Relaxed structures: Al2O3

Films of Al2O3 with (100) faces were cut to different thicknesses. Each has the bulk's composition, and bare surfaces. The in-plane lattice was held at the bulk's, and all atoms relaxed.

The (100) surface of Al2O3 (Cmc21), 9.7 Å film, relaxed in r2SCAN (VASP):
20
Lattice="4.9274 0 0 0 5.506 0 0 0 22.1647" pbc="T T F"
O 2.944 1.813 6.777
O 0.481 3.69 6.775
Al 1.71 2.748 7.455
Al 4.174 2.756 7.455
O 0.479 1.93 8.613
O 2.943 3.575 8.612
Al 0.396 1.9 10.305
Al 2.86 3.609 10.304
O 3.677 2.13 10.943
O 1.214 3.38 10.942
O 1.214 0.627 11.223
O 3.677 4.883 11.221
Al 2.86 0.856 11.861
Al 0.396 4.653 11.86
O 2.943 0.822 13.553
O 0.479 4.683 13.552
Al 4.174 0.003 14.71
Al 1.71 5.501 14.71
O 0.481 0.937 15.39
O 2.944 4.566 15.388

The (100) surface of Al2O3 (Cmc21), 9.7 Å film, relaxed in PBEsol (Quantum ESPRESSO):
20
Lattice="4.9465 0 0 0 5.5378 0 0 0 22.1647" pbc="T T F"
O 2.956 1.825 6.755
O 0.483 3.709 6.753
Al 1.717 2.764 7.442
Al 4.19 2.771 7.442
O 0.481 1.93 8.6
O 2.955 3.607 8.599
Al 0.397 1.91 10.3
Al 2.871 3.631 10.299
O 3.692 2.146 10.947
O 1.218 3.396 10.945
O 1.218 0.627 11.22
O 3.692 4.915 11.218
Al 2.871 0.862 11.866
Al 0.397 4.679 11.864
O 2.955 0.838 13.566
O 0.481 4.699 13.565
Al 4.19 0.002 14.723
Al 1.717 5.533 14.723
O 0.483 0.94 15.412
O 2.956 4.594 15.41

The (100) surface of Al2O3 (Cmc21), 14.6 Å film, relaxed in r2SCAN (VASP):
30
Lattice="4.9274 0 0 0 5.506 0 0 0 27.0232" pbc="T T F"
O 2.845 1.811 6.781
O 0.381 3.695 6.781
Al 1.608 2.746 7.454
Al 4.072 2.76 7.454
O 0.379 1.91 8.601
O 2.842 3.596 8.601
Al 0.25 1.894 10.291
Al 2.714 3.612 10.291
O 3.514 2.11 10.883
O 1.05 3.396 10.883
O 1.041 0.641 11.28
O 3.504 4.865 11.28
Al 2.713 0.869 11.864
Al 0.249 4.637 11.864
O 2.924 1.11 13.512
O 0.46 4.396 13.512
Al 2.713 0.869 15.16
Al 0.249 4.637 15.16
O 1.041 0.641 15.743
O 3.504 4.865 15.744
O 3.514 2.11 16.141
O 1.05 3.396 16.14
Al 0.25 1.894 16.732
Al 2.714 3.612 16.732
O 0.379 1.91 18.423
O 2.842 3.596 18.423
Al 1.608 2.746 19.569
Al 4.072 2.76 19.569
O 2.845 1.811 20.242
O 0.381 3.695 20.242

The (100) surface of Al2O3 (Cmc21), 14.6 Å film, relaxed in PBEsol (Quantum ESPRESSO):
30
Lattice="4.9465 0 0 0 5.5378 0 0 0 27.0232" pbc="T T F"
O 2.855 1.826 6.743
O 0.382 3.714 6.744
Al 1.614 2.763 7.427
Al 4.088 2.776 7.427
O 0.38 1.911 8.574
O 2.853 3.627 8.574
Al 0.249 1.906 10.273
Al 2.722 3.632 10.273
O 3.525 2.122 10.872
O 1.051 3.415 10.872
O 1.043 0.644 11.268
O 3.516 4.893 11.268
Al 2.722 0.873 11.859
Al 0.249 4.665 11.859
O 2.953 1.118 13.512
O 0.481 4.42 13.512
Al 2.722 0.873 15.164
Al 0.249 4.665 15.164
O 1.043 0.644 15.756
O 3.516 4.893 15.755
O 3.525 2.122 16.152
O 1.051 3.415 16.151
Al 2.722 3.632 16.75
Al 0.249 1.906 16.75
O 0.38 1.911 18.449
O 2.853 3.627 18.449
Al 1.614 2.763 19.596
Al 4.088 2.776 19.596
O 2.855 1.826 20.281
O 0.382 3.714 20.28

The (100) surface of Al2O3 (Cmc21), 19.4 Å film, relaxed in r2SCAN (VASP):
40
Lattice="4.9274 0 0 0 5.506 0 0 0 31.8817" pbc="T T F"
O 2.804 1.811 6.782
O 0.341 3.694 6.782
Al 1.568 2.745 7.455
Al 4.031 2.76 7.455
O 0.338 1.907 8.6
O 2.802 3.598 8.6
Al 0.206 1.891 10.291
Al 2.67 3.615 10.291
O 3.469 2.11 10.878
O 1.005 3.396 10.878
O 0.992 0.639 11.289
O 3.456 4.867 11.289
Al 2.667 0.877 11.868
Al 0.203 4.629 11.868
O 2.873 1.15 13.513
O 0.409 4.356 13.513
Al 2.594 0.874 15.148
Al 0.131 4.632 15.148
O 0.903 0.662 15.678
O 3.367 4.845 15.678
O 3.367 2.092 16.204
O 0.903 3.415 16.204
Al 0.131 1.879 16.734
Al 2.594 3.627 16.734
O 0.409 1.603 18.369
O 2.873 3.903 18.369
Al 0.203 1.876 20.014
Al 2.667 3.63 20.014
O 3.456 2.114 20.593
O 0.992 3.392 20.593
O 1.005 0.643 21.004
O 3.469 4.863 21.004
Al 2.67 0.862 21.591
Al 0.206 4.644 21.591
O 2.802 0.845 23.282
O 0.338 4.66 23.282
Al 4.031 0.007 24.427
Al 1.568 5.498 24.427
O 0.341 0.941 25.1
O 2.804 4.564 25.1

The (100) surface of Al2O3 (Cmc21), 19.4 Å film, relaxed in PBEsol (Quantum ESPRESSO):
40
Lattice="4.9465 0 0 0 5.5378 0 0 0 31.8817" pbc="T T F"
O 2.816 1.824 6.743
O 0.343 3.713 6.743
Al 1.575 2.762 7.426
Al 4.048 2.775 7.426
O 0.341 1.907 8.572
O 2.814 3.63 8.571
Al 0.205 1.902 10.27
Al 2.678 3.634 10.27
O 3.48 2.122 10.863
O 1.006 3.414 10.864
O 0.995 0.641 11.273
O 3.468 4.895 11.272
Al 2.676 0.879 11.857
Al 0.202 4.657 11.858
O 2.903 1.16 13.506
O 0.426 4.377 13.507
Al 2.599 0.878 15.142
Al 0.125 4.664 15.143
O 0.899 0.671 15.675
O 3.373 4.872 15.677
O 3.373 2.104 16.204
O 0.899 3.44 16.207
Al 0.125 1.895 16.738
Al 2.599 3.647 16.739
O 0.426 1.608 18.375
O 2.903 3.929 18.376
Al 0.202 1.888 20.024
Al 2.676 3.648 20.025
O 3.468 2.126 20.609
O 0.995 3.41 20.609
O 1.006 0.645 21.018
O 3.48 4.891 21.019
Al 2.678 0.865 21.612
Al 0.205 4.671 21.612
O 2.814 0.861 23.31
O 0.341 4.676 23.31
Al 4.048 0.006 24.455
Al 1.575 5.531 24.455
O 0.343 0.944 25.138
O 2.816 4.593 25.139
